Relaxed structures from a DFT study of H on C's site in SiC (F-43m)

They can include metastable forms and reference structures, such as a clean host or a free molecule. Learned potentials proposed many of the starting structures, and made any amorphous part.

A periodic cell (C35HSi36, charge +1), relaxed in HSE06:
72
Lattice="0 -4.3567 8.7134 8.7134 0 4.3567 -4.3567 8.7134 0" pbc="T T T"
C -1.139 3.288 1.082
Si -0.133 2.106 2.123
Si 2.341 -0.057 2.241
Si -2.208 4.37 2.184
Si 2.169 4.351 2.181
Si 0.016 6.514 2.191
C 1.089 -1.037 3.228
C 1.072 3.197 3.208
C -1.143 1.08 3.303
C 3.292 1.107 3.288
C -1.1 5.443 3.266
C 3.248 5.452 3.277
C 1.079 7.624 3.275
Si -0.018 4.323 4.334
Si -0.015 0.017 4.365
Si 4.372 0 4.38
Si 8.578 0.07 4.439
Si 2.165 2.172 4.36
Si 6.497 2.203 4.354
Si 4.34 4.37 4.361
Si -2.176 6.543 4.355
Si 2.161 6.528 4.358
C 3.264 -1.087 5.449
C 3.254 3.27 5.44
C 1.088 5.425 5.422
C -3.279 5.465 5.443
C 5.424 5.465 5.45
C 1.082 1.08 5.462
C 5.435 1.1 5.458
C -1.105 3.269 5.458
C 3.209 7.615 5.475
Si -0.014 -2.181 6.547
Si -0.007 2.182 6.545
Si 4.342 2.19 6.539
Si -2.192 4.374 6.542
Si 2.179 4.36 6.532
Si 0.022 6.534 6.508
Si 4.336 6.55 6.531
Si 2.185 -0.002 6.552
Si 6.498 -0.001 6.561
C 5.425 -1.088 7.638
C -1.095 1.098 7.637
C 3.263 1.094 7.634
C 1.097 3.265 7.624
C 5.426 3.28 7.632
C -1.051 5.438 7.589
C 3.259 5.46 7.628
C 1.092 -1.136 7.68
C -3.291 3.35 7.703
Si 6.531 -2.168 8.721
Si 2.368 -2.111 8.652
Si -0.013 -0.001 8.735
Si 4.372 0.04 8.727
Si -2.195 2.191 8.726
Si 2.178 2.182 8.724
Si 6.509 2.197 8.733
Si 0.026 4.354 8.705
Si 4.34 4.369 8.719
H 2.119 -3.251 9.764
C 5.437 -3.26 9.803
C 3.302 -1.051 9.821
C 7.623 -1.079 9.813
C 1.089 1.081 9.807
C 5.431 1.123 9.84
C -1.059 3.248 9.793
C 3.257 3.281 9.817
Si 4.379 -2.16 10.899
Si 6.529 0.019 10.902
Si 4.335 2.212 10.929
Si 2.159 4.361 10.895
C 7.575 -3.24 11.976
C 5.432 -1.065 11.985

A periodic cell (C35HSi36, net moment 1 μB), relaxed in HSE06:
72
Lattice="0 -4.3567 8.7134 8.7134 0 4.3567 -4.3567 8.7134 0" pbc="T T T"
C -0.996 3.173 1.101
Si -2.13 4.309 2.186
Si 2.17 4.353 2.182
Si -0.034 6.565 2.181
Si 2.079 0.117 2.284
Si 0.112 2.038 2.275
C 1.077 -1.106 3.309
C -1.095 1.053 3.314
C 3.29 1.11 3.318
C 1.114 3.269 3.298
C -1.082 5.436 3.27
C 3.276 5.431 3.264
C 1.087 7.622 3.264
Si 2.183 6.519 4.344
Si -0.008 -0.021 4.396
Si 4.373 0 4.368
Si -2.168 2.163 4.372
Si 2.2 2.198 4.393
Si 6.559 2.153 4.367
Si 0.01 4.348 4.362
Si 4.367 4.35 4.371
Si -2.17 6.524 4.365
C 3.281 -1.092 5.443
C 1.11 5.44 5.438
C 3.276 7.6 5.442
C 1.093 1.096 5.451
C 5.468 1.078 5.463
C -1.082 3.256 5.45
C 3.284 3.273 5.478
C -3.262 5.434 5.454
C 5.474 5.42 5.46
Si 0.002 -2.188 6.536
Si 2.193 0.014 6.519
Si 6.555 -0.013 6.546
Si 4.376 2.173 6.548
Si -2.17 4.345 6.53
Si 0.032 6.534 6.511
Si 4.373 6.522 6.546
Si 0.003 2.174 6.55
Si 2.183 4.359 6.551
C 1.099 -1.064 7.589
C 5.456 -1.097 7.623
C 3.275 1.085 7.628
C -3.268 3.236 7.6
C 1.082 3.269 7.639
C 5.467 3.253 7.634
C -1.048 5.445 7.569
C 3.274 5.444 7.637
C -1.086 1.085 7.651
Si 2.25 -2.139 8.601
Si 6.535 -2.182 8.723
Si 0.02 -0.019 8.722
Si 4.368 -0.004 8.709
Si -2.19 2.187 8.727
Si 2.176 2.175 8.713
Si 4.367 4.348 8.716
Si -0.021 4.372 8.713
H 1.125 -3.253 8.875
C 5.428 -3.267 9.798
C 3.267 -1.091 9.8
C 7.616 -1.102 9.829
C 1.074 1.102 9.809
C 5.452 1.073 9.809
C -1.172 3.349 9.816
C 3.268 3.257 9.797
Si 4.356 -2.178 10.907
Si 6.535 -0.006 10.916
Si 4.354 2.153 10.878
Si 2.159 4.347 10.868
C 7.594 -3.282 11.943
C 5.455 -1.099 12.004
Si 4.298 4.308 12.984

A periodic cell (C35HSi36, charge -1), relaxed in HSE06:
72
Lattice="0 -4.3567 8.7134 8.7134 0 4.3567 -4.3567 8.7134 0" pbc="T T T"
C -1.018 3.192 1.096
Si 2.122 0.17 2.221
Si 0.075 1.948 2.184
Si -2.133 4.314 2.179
Si 2.17 4.341 2.182
Si -0.03 6.561 2.174
C 1.092 -1.076 3.282
C -1.105 1.047 3.332
C 3.314 1.107 3.327
C 1.096 3.226 3.26
C -1.08 5.434 3.264
C 3.27 5.43 3.263
C 1.089 7.618 3.26
Si 0.006 4.326 4.343
Si -2.169 6.535 4.349
Si 2.183 6.514 4.345
Si -0.002 -0.021 4.391
Si 4.381 -0.001 4.369
Si 8.605 0.031 4.37
Si -2.169 2.162 4.377
Si 2.196 2.186 4.378
Si 6.556 2.162 4.365
Si 4.362 4.356 4.37
C 3.282 -1.091 5.439
C -3.26 5.444 5.448
C 1.107 5.425 5.425
C 1.098 1.09 5.457
C 5.475 1.075 5.467
C -1.085 3.255 5.452
C 3.282 3.267 5.47
C 5.466 5.423 5.461
C 3.239 7.569 5.457
Si 0.003 -2.191 6.55
Si 2.191 -0.004 6.532
Si 4.375 2.168 6.545
Si -2.178 4.351 6.538
Si 2.191 4.361 6.543
Si 0.03 6.523 6.5
Si 4.373 6.534 6.543
Si 6.553 -0.022 6.556
Si 0.003 2.172 6.55
C 1.104 -1.078 7.618
C 5.447 -1.104 7.629
C -1.089 1.092 7.649
C 3.277 1.082 7.627
C -3.286 3.274 7.643
C 1.098 3.264 7.631
C 5.464 3.253 7.631
C -1.032 5.435 7.553
C 3.279 5.446 7.637
Si 2.288 -2.18 8.654
Si 6.538 -2.183 8.727
Si 0.014 -0.019 8.728
Si 4.37 0.003 8.719
Si -2.194 2.198 8.734
Si 2.183 2.171 8.716
Si -0.015 4.365 8.701
Si 4.37 4.351 8.718
H 1.129 -3.233 8.89
C 5.422 -3.268 9.793
C 3.293 -1.069 9.807
C 7.62 -1.1 9.833
C 1.082 1.097 9.81
C 5.447 1.087 9.819
C -1.142 3.333 9.805
C 3.27 3.259 9.797
Si 4.361 -2.173 10.907
Si 6.535 0.003 10.917
Si 4.355 2.177 10.903
Si 2.159 4.351 10.865
C 7.568 -3.275 11.93
C 5.452 -1.091 12.004

A periodic cell (C35HSi36, charge +3), relaxed in DD-RSH-CAM:
72
Lattice="0 -4.3567 8.7134 8.7134 0 4.3567 -4.3567 8.7134 0" pbc="T T T"
H 1.301 1.075 1.118
C -1.081 3.269 1.082
Si -2.2 4.382 2.201
Si 0.016 6.527 2.192
Si 2.312 -0.106 2.299
Si -0.167 2.361 2.361
C 1.081 -1.07 3.26
C -1.082 1.086 3.274
C 3.271 1.109 3.271
C 1.108 3.274 3.278
C 3.271 5.443 3.269
C -1.088 5.453 3.274
C 1.093 7.628 3.271
Si 2.163 6.514 4.345
Si 0.01 0.01 4.384
Si 4.377 -0.003 4.375
Si -2.198 2.205 4.386
Si 2.186 2.182 4.387
Si 6.521 2.181 4.365
Si -0.012 4.382 4.388
Si 4.36 4.351 4.361
Si -2.164 6.535 4.377
C 5.448 5.448 5.444
C -3.266 5.455 5.446
C 3.272 -1.081 5.452
C 1.089 1.097 5.459
C 5.448 1.099 5.451
C -1.088 3.276 5.46
C 3.272 3.272 5.451
C 1.102 5.45 5.457
C 3.277 7.633 5.46
Si 0.009 -2.172 6.523
Si 4.382 -2.155 6.53
Si 2.198 0.024 6.533
Si 6.524 0.014 6.534
Si 4.357 2.19 6.542
Si -2.179 4.372 6.526
Si 2.191 4.359 6.546
Si 4.366 6.524 6.538
Si 0.004 2.188 6.553
C 1.08 -1.094 7.643
C 5.46 -1.079 7.628
C -1.083 1.093 7.635
C 3.273 1.096 7.632
C -3.251 3.272 7.628
C 1.094 3.277 7.63
C 5.447 3.274 7.632
C -1.082 5.443 7.633
C 3.276 5.457 7.625
Si 2.32 -2.046 8.595
Si 6.552 -2.168 8.716
Si 0.009 0.024 8.723
Si 4.376 0.02 8.703
Si -2.173 2.165 8.721
Si 2.182 2.187 8.712
Si 0.028 4.364 8.719
Si 4.354 4.367 8.715
C 5.457 -3.255 9.805
C 3.273 -1.086 9.824
C 7.635 -1.081 9.809
C 1.093 1.098 9.806
C 5.455 1.088 9.818
C -1.086 3.277 9.792
C 3.272 3.272 9.804
Si 4.385 -2.173 10.899
Si 2.179 0.019 10.891
Si 6.548 0 10.905
Si 4.342 2.16 10.87
Si 2.166 4.346 10.871
C 7.633 -3.249 11.988
C 5.455 -1.087 11.988
Si 4.192 4.188 12.898

A periodic cell (C35HSi36, charge +2, net moment 1 μB), relaxed in DD-RSH-CAM:
72
Lattice="0 -4.3567 8.7134 8.7134 0 4.3567 -4.3567 8.7134 0" pbc="T T T"
C -1.121 3.291 1.085
Si -2.211 4.383 2.195
Si 2.175 4.361 2.18
Si 0.016 6.519 2.189
Si 2.336 -0.072 2.259
Si -0.174 2.272 2.282
C 1.086 -1.043 3.235
C -1.124 1.084 3.303
C 3.286 1.111 3.28
C 1.088 3.243 3.252
C 3.259 5.446 3.274
C -1.095 5.451 3.27
C 1.085 7.626 3.272
Si 4.178 8.619 4.268
Si -0.001 0.016 4.375
Si 4.374 0 4.378
Si 2.175 2.176 4.376
Si 6.511 2.192 4.364
Si -0.018 4.357 4.366
Si 4.351 4.361 4.361
Si -2.171 6.545 4.362
Si 2.156 6.517 4.351
C 3.263 3.271 5.446
C 1.093 5.438 5.441
C -3.272 5.462 5.442
C 5.432 5.461 5.446
C 3.269 -1.084 5.451
C 1.087 1.087 5.463
C 5.442 1.1 5.456
C -1.099 3.271 5.461
C 3.233 7.617 5.47
Si 0.001 -2.175 6.535
Si 2.19 0.005 6.548
Si 6.51 0.01 6.55
Si -0.001 2.184 6.548
Si 4.348 2.189 6.542
Si -2.184 4.376 6.532
Si 2.186 4.36 6.539
Si 0.024 6.545 6.521
Si 4.351 6.54 6.535
C 5.443 -1.083 7.634
C -1.088 1.094 7.636
C 3.269 1.092 7.633
C 1.099 3.268 7.625
C 5.434 3.277 7.633
C -1.06 5.438 7.607
C 3.268 5.46 7.627
C 1.089 -1.123 7.67
C -3.27 3.305 7.659
Si 2.344 -2.101 8.642
Si 6.542 -2.167 8.718
Si -0.001 0.01 8.73
Si 4.373 0.026 8.717
Si -2.182 2.176 8.724
Si 2.181 2.182 8.717
Si 6.505 2.201 8.745
Si 0.03 4.358 8.707
Si 4.347 4.369 8.717
H 1.786 -3.256 9.761
C 5.447 -3.257 9.801
C 3.293 -1.07 9.826
C 7.631 -1.08 9.811
C 1.093 1.087 9.807
C 5.438 1.102 9.832
C -1.067 3.261 9.788
C 3.264 3.276 9.81
Si 4.385 -2.165 10.9
Si 6.54 0.009 10.903
Si 4.335 2.18 10.896
Si 2.158 4.353 10.878
C 7.597 -3.242 11.975
C 5.447 -1.076 11.989

A periodic cell (C35HSi36, charge +1), relaxed in DD-RSH-CAM:
72
Lattice="0 -4.3567 8.7134 8.7134 0 4.3567 -4.3567 8.7134 0" pbc="T T T"
C -1.14 3.288 1.082
Si -0.134 2.111 2.128
Si 2.341 -0.057 2.241
Si -2.209 4.37 2.185
Si 2.169 4.351 2.181
Si 0.015 6.514 2.191
C 1.088 -1.038 3.229
C 1.075 3.2 3.211
C -1.143 1.08 3.304
C 3.292 1.107 3.289
C -1.1 5.443 3.266
C 3.249 5.452 3.278
C 1.079 7.624 3.275
Si -0.019 4.324 4.335
Si -0.014 0.017 4.366
Si 4.372 0 4.38
Si 8.577 0.066 4.434
Si 2.166 2.172 4.362
Si 6.497 2.203 4.354
Si 4.341 4.37 4.361
Si -2.175 6.543 4.356
Si 2.161 6.528 4.358
C 3.264 -1.087 5.449
C 3.255 3.27 5.441
C 1.089 5.426 5.422
C -3.279 5.465 5.443
C 5.424 5.464 5.45
C 1.082 1.08 5.463
C 5.436 1.1 5.458
C -1.105 3.268 5.458
C 3.209 7.615 5.475
Si -0.014 -2.181 6.546
Si -0.007 2.182 6.545
Si 4.342 2.189 6.539
Si -2.192 4.374 6.541
Si 2.179 4.36 6.533
Si 0.022 6.534 6.509
Si 4.337 6.549 6.531
Si 2.185 -0.002 6.552
Si 6.498 -0.001 6.561
C 5.425 -1.087 7.638
C -1.095 1.097 7.637
C 3.263 1.094 7.634
C 1.096 3.265 7.624
C 5.425 3.279 7.632
C -1.051 5.438 7.588
C 3.26 5.46 7.628
C 1.091 -1.136 7.68
C -3.289 3.347 7.7
Si 6.531 -2.168 8.721
Si 2.367 -2.111 8.653
Si -0.013 -0.001 8.735
Si 4.372 0.04 8.727
Si -2.194 2.19 8.726
Si 2.178 2.182 8.724
Si 6.508 2.197 8.734
Si 0.025 4.355 8.705
Si 4.34 4.369 8.719
H 2.119 -3.251 9.763
C 5.437 -3.26 9.803
C 3.302 -1.05 9.822
C 7.623 -1.079 9.813
C 1.089 1.082 9.807
C 5.43 1.122 9.84
C -1.06 3.247 9.792
C 3.257 3.281 9.816
Si 4.378 -2.16 10.898
Si 6.529 0.018 10.902
Si 4.334 2.21 10.927
Si 2.159 4.361 10.895
C 7.574 -3.24 11.975
C 5.432 -1.065 11.984

A periodic cell (C35HSi36, net moment 1 μB), relaxed in DD-RSH-CAM:
72
Lattice="0 -4.3567 8.7134 8.7134 0 4.3567 -4.3567 8.7134 0" pbc="T T T"
C -0.999 3.176 1.099
Si -2.132 4.311 2.187
Si 2.17 4.353 2.182
Si -0.033 6.564 2.183
Si 2.084 0.113 2.286
Si 0.106 2.043 2.276
C 1.077 -1.107 3.309
C -1.097 1.053 3.315
C 3.291 1.11 3.319
C 1.114 3.27 3.298
C -1.082 5.436 3.271
C 3.276 5.431 3.264
C 1.088 7.622 3.264
Si 2.185 6.519 4.344
Si -0.008 -0.021 4.396
Si 4.374 0 4.368
Si -2.169 2.163 4.373
Si 2.2 2.198 4.392
Si 6.558 2.153 4.366
Si 0.01 4.348 4.362
Si 4.367 4.349 4.371
Si -2.17 6.524 4.366
C 3.282 -1.092 5.443
C 1.112 5.44 5.438
C 3.277 7.601 5.442
C 1.094 1.096 5.45
C 5.467 1.078 5.463
C -1.083 3.256 5.45
C 3.284 3.272 5.478
C -3.262 5.434 5.454
C 5.473 5.421 5.46
Si 0.002 -2.188 6.536
Si 2.193 0.014 6.519
Si 6.555 -0.013 6.546
Si 0.003 2.174 6.55
Si 4.376 2.173 6.548
Si -2.17 4.346 6.53
Si 0.033 6.534 6.511
Si 4.373 6.522 6.546
Si 2.184 4.359 6.551
C 1.098 -1.064 7.589
C 5.456 -1.097 7.623
C -1.086 1.085 7.649
C 3.275 1.085 7.627
C -3.268 3.236 7.601
C 1.083 3.269 7.639
C 5.467 3.252 7.635
C -1.047 5.443 7.569
C 3.274 5.444 7.637
Si 2.251 -2.14 8.599
Si 6.535 -2.182 8.723
Si 0.02 -0.018 8.721
Si 4.368 -0.004 8.709
Si -2.19 2.186 8.726
Si 2.176 2.175 8.713
Si 4.367 4.348 8.716
Si -0.02 4.372 8.713
H 1.126 -3.252 8.875
C 5.428 -3.267 9.798
C 3.266 -1.091 9.8
C 7.616 -1.102 9.829
C 1.075 1.101 9.809
C 5.451 1.073 9.809
C -1.169 3.346 9.813
C 3.268 3.257 9.797
Si 4.356 -2.179 10.906
Si 6.535 -0.006 10.915
Si 4.354 2.154 10.878
Si 2.159 4.347 10.868
C 7.593 -3.28 11.943
C 5.454 -1.099 12.003
Si 4.297 4.31 12.983

A periodic cell (C35HSi36, charge -1), relaxed in DD-RSH-CAM:
72
Lattice="0 -4.3567 8.7134 8.7134 0 4.3567 -4.3567 8.7134 0" pbc="T T T"
C -1.019 3.195 1.094
Si 2.125 0.164 2.225
Si 0.07 1.955 2.188
Si -2.134 4.315 2.18
Si 2.171 4.343 2.182
Si -0.029 6.56 2.175
C 1.091 -1.078 3.284
C -1.106 1.047 3.333
C 3.314 1.107 3.328
C 1.097 3.228 3.262
C -1.079 5.434 3.264
C 3.27 5.43 3.263
C 1.09 7.618 3.26
Si 0.006 4.327 4.344
Si -2.168 6.534 4.35
Si 2.185 6.514 4.346
Si -0.003 -0.021 4.392
Si 4.381 -0.001 4.369
Si 8.606 0.03 4.367
Si -2.169 2.162 4.379
Si 2.197 2.186 4.379
Si 6.556 2.162 4.365
Si 4.362 4.356 4.37
C 3.282 -1.091 5.439
C -3.261 5.443 5.448
C 1.109 5.427 5.425
C 1.098 1.089 5.456
C 5.475 1.075 5.467
C -1.084 3.254 5.452
C 3.282 3.266 5.47
C 5.465 5.423 5.461
C 3.241 7.571 5.458
Si 0.003 -2.191 6.549
Si 2.191 -0.003 6.532
Si 0.003 2.172 6.549
Si 4.375 2.168 6.545
Si -2.177 4.351 6.537
Si 2.192 4.362 6.543
Si 0.03 6.523 6.499
Si 4.373 6.532 6.543
Si 6.553 -0.021 6.557
C 1.102 -1.077 7.617
C 5.446 -1.104 7.629
C -1.089 1.092 7.648
C 3.277 1.081 7.627
C -3.284 3.273 7.642
C 1.098 3.264 7.63
C 5.464 3.252 7.631
C -1.032 5.434 7.552
C 3.279 5.446 7.638
Si 2.288 -2.179 8.65
Si 6.538 -2.183 8.727
Si 0.014 -0.016 8.728
Si 4.369 0.003 8.719
Si -2.194 2.197 8.734
Si 2.183 2.171 8.715
Si -0.015 4.365 8.7
Si 4.369 4.351 8.718
H 1.13 -3.233 8.891
C 5.422 -3.269 9.793
C 3.291 -1.07 9.806
C 7.619 -1.1 9.834
C 1.082 1.098 9.81
C 5.446 1.086 9.819
C -1.14 3.331 9.803
C 3.271 3.259 9.797
Si 4.36 -2.174 10.906
Si 6.534 0.003 10.917
Si 4.354 2.177 10.902
Si 2.16 4.351 10.865
C 7.568 -3.274 11.93
C 5.451 -1.092 12.004

A periodic cell (C35HSi36, charge -1), relaxed in DD-RSH-CAM:
72
Lattice="0 -4.3567 8.7134 8.7134 0 4.3567 -4.3567 8.7134 0" pbc="T T T"
Si -0.096 0.132 0.131
C -1.141 3.284 1.066
Si -0.103 2.062 2.054
Si 2.268 -0.068 2.233
Si -2.202 4.363 2.172
Si 0.013 6.513 2.185
C 1.077 3.184 3.186
C 1.077 -1.1 3.278
C -1.133 1.075 3.286
C 3.292 1.085 3.295
C -1.098 5.43 3.263
C 3.249 5.45 3.269
C 1.086 7.621 3.271
Si 2.166 2.162 4.341
Si 6.493 2.198 4.344
Si -0.013 4.311 4.318
Si -0.017 0.005 4.359
Si 4.364 -0.005 4.373
Si 4.338 4.368 4.355
Si -2.182 6.523 4.363
Si 2.168 6.531 4.359
C 3.26 -1.093 5.444
C 1.077 1.091 5.44
C -1.107 3.266 5.446
C 3.251 3.267 5.434
C 1.083 5.425 5.413
C 5.422 5.457 5.449
C 5.439 1.091 5.454
C -3.282 5.447 5.452
C 3.224 7.616 5.471
Si -0.019 -2.174 6.534
Si 2.172 0.007 6.527
Si -0.015 2.179 6.532
Si 4.342 2.182 6.529
Si -2.193 4.37 6.546
Si 2.166 4.355 6.524
Si 0.004 6.525 6.51
Si 4.335 6.54 6.539
Si 6.502 -0.007 6.556
C 1.071 -1.076 7.613
C 5.419 -1.094 7.63
C -1.11 1.102 7.625
C 3.256 1.096 7.622
C 1.083 3.264 7.62
C 5.428 3.272 7.624
C -1.066 5.442 7.589
C 3.249 5.444 7.627
C -3.288 3.357 7.714
Si 6.518 -2.176 8.716
Si 2.257 -2.123 8.653
Si -0.022 0.006 8.715
Si 4.357 0.028 8.719
Si -2.195 2.196 8.733
Si 2.17 2.178 8.719
Si 6.516 2.183 8.721
Si -0.004 4.353 8.71
Si 4.343 4.362 8.718
H 2.041 -3.287 9.79
C 5.427 -3.269 9.799
C 3.287 -1.057 9.799
C 7.605 -1.083 9.803
C 1.087 1.074 9.801
C 5.422 1.122 9.831
C -1.054 3.229 9.806
C 3.253 3.275 9.812
Si 4.346 -2.175 10.885
Si 2.169 -0.015 10.878
Si 6.516 0.018 10.891
Si 4.341 2.22 10.934
Si 2.162 4.365 10.893
C 7.579 -3.24 11.972
C 5.416 -1.073 11.97

A periodic cell (C35HSi36, atomic moments summing to 0.5 μB), relaxed in r2SCAN:
72
Lattice="0 -4.3567 8.7134 8.7134 0 4.3567 -4.3567 8.7134 0" pbc="T T T"
C -1.123 3.27 1.067
Si -0.088 2.054 2.075
Si 2.268 -0.049 2.234
Si -2.19 4.352 2.171
Si 0.015 6.509 2.179
C 1.088 3.184 3.185
C 1.091 -1.105 3.269
C -1.131 1.067 3.283
C 3.304 1.08 3.295
C -1.09 5.426 3.257
C 3.259 5.441 3.263
C 1.089 7.614 3.265
Si -0.012 -0.009 4.347
Si 2.176 2.159 4.337
Si 6.502 2.194 4.34
Si -0.005 4.308 4.314
Si 2.178 6.527 4.345
Si 4.376 -0.01 4.37
Si 4.344 4.357 4.351
Si -2.174 6.518 4.357
Si 8.619 0.114 4.452
C 3.271 -1.1 5.438
C 1.081 1.08 5.43
C -1.098 3.26 5.443
C 3.256 3.26 5.434
C 1.1 5.42 5.407
C 5.43 5.445 5.444
C 5.447 1.088 5.451
C -3.274 5.443 5.451
C 3.233 7.614 5.461
Si -0.012 -2.178 6.535
Si 2.18 -0.001 6.521
Si 6.508 -0.017 6.549
Si -0.005 2.169 6.53
Si 4.35 2.177 6.529
Si 2.176 4.348 6.526
Si -2.182 4.363 6.543
Si 0.018 6.52 6.503
Si 4.345 6.534 6.532
C 1.088 -1.09 7.614
C 5.431 -1.101 7.623
C -1.102 1.093 7.624
C 3.266 1.084 7.615
C 1.092 3.252 7.618
C 5.436 3.267 7.62
C -1.046 5.432 7.578
C 3.259 5.441 7.621
C -3.281 3.344 7.7
Si 2.275 -2.146 8.639
Si 6.527 -2.182 8.708
Si -0.008 -0.004 8.711
Si 4.364 0.016 8.712
Si -2.191 2.188 8.727
Si 2.183 2.168 8.711
Si 6.523 2.18 8.714
Si 0.007 4.342 8.703
Si 4.352 4.357 8.712
H 2.031 -3.278 9.769
C 5.437 -3.276 9.793
C 3.295 -1.073 9.793
C 7.613 -1.09 9.8
C 1.095 1.073 9.796
C 5.433 1.111 9.823
C -1.062 3.231 9.801
C 3.263 3.27 9.805
Si 4.358 -2.183 10.884
Si 2.178 -0.021 10.87
Si 6.524 0.006 10.893
Si 4.347 2.207 10.921
Si 2.167 4.353 10.887
C 7.579 -3.246 11.962
C 5.424 -1.083 11.97
